Crystal record: Sr3RuO6 (C2/m)

This crystal was modelled from Ba3RuO6 (C2/m) by replacing Ba by Sr.

How was it computed?
Structure relaxed by r2SCAN in the program VASP. Relaxed separately: the machine-learned potential MACE-MPA-0.

Computing times, on virtual CPUs of a shared Intel Xeon server
Method | k-points | One run
r2SCAN (VASP) | 7×7×7 | not given
r2SCAN (GPAW) | 7×7×7 | 14 min on 8 CPUs
HSE06 (VASP) | 4×4×4 | not given
MACE-MPA-0 | n/a | under 1 s on 1 CPU
PBEsol+DMFT (w2dynamics) | 8×8×6 | not given
One run is the wall time to compute the 10-atom cell from scratch, at fixed geometry with those k-points, plus any analysis of its bands, orbitals and charges, which differs between methods. DMFT's k-points and times are for primitive cells, which can have fewer atoms, and one run covers its bands and all the iterations of its loop.

A machine-learned potential finds that this structure, once disturbed, distorts and gains at least 14 meV per atom. r2SCAN tends to overstate a metal's moments. r2SCAN often misses the gap of magnetic compounds like this one. The density of states is a broadened average over interpolated bands, and can be 20% or more from the value at the Fermi level itself. The spins were started parallel, and another order may lie lower.

What does the calculation predict?
Formation energy (eV/atom): r2SCAN gives −2.356, MACE-MPA-0 gives −2.265
Spin moment per atom (μB): r2SCAN gives 0.20
Volume per atom (Å³): r2SCAN gives 14.71, MACE-MPA-0 gives 15.18
Density of states at E_F (states/eV per atom): r2SCAN gives 0.44

It has no band gap in r2SCAN, and the states at the Fermi level are mainly Ru d and O p. Dynamical mean-field theory (PBEsol+DMFT in w2dynamics; U = 4.8 eV and J = 0.62 eV on Ru d; a static U of 8 eV on O p) describes the paramagnet at 600 K. Such results depend on U and J, and some true Mott insulators stay metals. The paramagnet is a metal whose quasiparticles are damped, so its mass enhancement is rough. It has a mass enhancement of 2.4 and unscreened d moments of up to 1.5 μB.

What is known of its stability?
At 0 K, MACE-MPA-0 finds almost no stiffness against one strain.

Where are the atoms?
The crystal is monoclinic (C2/m). Its primitive cell in POSCAR format:
Sr3RuO6
1.0
5.0046 -2.9373 0.0001
5.0046 2.9373 0.0001
-3.3091 0 5.0023
O Ru Sr
6 1 3
Direct
0.2877 0.2877 0.1844
0.7123 0.7123 0.8156
0.7919 0.332 0.3448
0.2081 0.668 0.6552
0.668 0.2081 0.6552
0.332 0.7919 0.3448
0.5 0.5 0.5
0 0 0
0.2426 0.2426 0.7217
0.7574 0.7574 0.2783